Relaxed structures: Al2NP

In Al2NP, every Al atom was replaced by Ga or In. Each began in the structure of Al2NP, and the atoms and the lattice relaxed within its symmetry.

Al2NP (P-6m2), unstable to distortion according to a learned potential, relaxed in r2SCAN+D3(BJ) (our DFT code):
{"group": "P-6m2", "cell": {"a": 3.586, "c": 7.385}, "sites": [["Al", "1e", "2/3", "1/3", 0], ["Al", "1f", "2/3", "1/3", 0.5], ["N", "1b", 0, 0, 0.5], ["P", "1c", "1/3", "2/3", 0]]}

Al2NP (P-6m2), unstable to distortion according to a learned potential, relaxed in rVV10 (VASP):
{"group": "P-6m2", "cell": {"a": 3.626, "c": 7.414}, "sites": [["Al", "1e", "2/3", "1/3", 0], ["Al", "1f", "2/3", "1/3", 0.5], ["N", "1b", 0, 0, 0.5], ["P", "1c", "1/3", "2/3", 0]]}

Al2NP (P-6m2), unstable to distortion according to a learned potential, relaxed in LDA (CP2K):
{"group": "P-6m2", "cell": {"a": 3.569, "c": 6.94}, "sites": [["Al", "1e", "2/3", "1/3", 0], ["Al", "1f", "2/3", "1/3", 0.5], ["N", "1b", 0, 0, 0.5], ["P", "1c", "1/3", "2/3", 0]]}

Ga2NP (P-6m2), unstable to distortion according to a learned potential, relaxed in r2SCAN+D3(BJ) (our DFT code):
{"group": "P-6m2", "cell": {"a": 3.591, "c": 7.145}, "sites": [["Ga", "1e", "2/3", "1/3", 0], ["Ga", "1f", "2/3", "1/3", 0.5], ["N", "1b", 0, 0, 0.5], ["P", "1c", "1/3", "2/3", 0]]}

Ga2NP (P-6m2), unstable to distortion according to a learned potential, relaxed in rVV10 (VASP):
{"group": "P-6m2", "cell": {"a": 3.662, "c": 7.127}, "sites": [["Ga", "1e", "2/3", "1/3", 0], ["Ga", "1f", "2/3", "1/3", 0.5], ["N", "1b", 0, 0, 0.5], ["P", "1c", "1/3", "2/3", 0]]}

Ga2NP (P-6m2), unstable to distortion according to a learned potential, relaxed in LDA (CP2K):
{"group": "P-6m2", "cell": {"a": 3.583, "c": 6.806}, "sites": [["Ga", "1e", "2/3", "1/3", 0], ["Ga", "1f", "2/3", "1/3", 0.5], ["N", "1b", 0, 0, 0.5], ["P", "1c", "1/3", "2/3", 0]]}

In2NP (P-6m2), unstable to distortion according to a learned potential, relaxed in r2SCAN+D3(BJ) (our DFT code):
{"group": "P-6m2", "cell": {"a": 3.948, "c": 7.322}, "sites": [["In", "1e", "2/3", "1/3", 0], ["In", "1f", "2/3", "1/3", 0.5], ["N", "1b", 0, 0, 0.5], ["P", "1c", "1/3", "2/3", 0]]}

In2NP (P-6m2), unstable to distortion according to a learned potential, relaxed in LDA (CP2K):
{"group": "P-6m2", "cell": {"a": 3.935, "c": 6.932}, "sites": [["In", "1e", "2/3", "1/3", 0], ["In", "1f", "2/3", "1/3", 0.5], ["N", "1b", 0, 0, 0.5], ["P", "1c", "1/3", "2/3", 0]]}

Ga2NP (P-6m2), held on the lattice of Al2NP, relaxed in r2SCAN+D3(BJ) (our DFT code):
{"group": "P-6m2", "cell": {"a": 3.586, "c": 7.387}, "sites": [["Ga", "1e", "2/3", "1/3", 0], ["Ga", "1f", "2/3", "1/3", 0.5], ["N", "1b", 0, 0, 0.5], ["P", "1c", "1/3", "2/3", 0]]}

Ga2NP (P-6m2), held on the lattice of Al2NP, relaxed in rVV10 (VASP):
{"group": "P-6m2", "cell": {"a": 3.626, "c": 7.415}, "sites": [["Ga", "1e", "2/3", "1/3", 0], ["Ga", "1f", "2/3", "1/3", 0.5], ["N", "1b", 0, 0, 0.5], ["P", "1c", "1/3", "2/3", 0]]}

Ga2NP (P-6m2), held on the lattice of Al2NP, relaxed in LDA (CP2K):
{"group": "P-6m2", "cell": {"a": 3.569, "c": 6.943}, "sites": [["Ga", "1e", "2/3", "1/3", 0], ["Ga", "1f", "2/3", "1/3", 0.5], ["N", "1b", 0, 0, 0.5], ["P", "1c", "1/3", "2/3", 0]]}
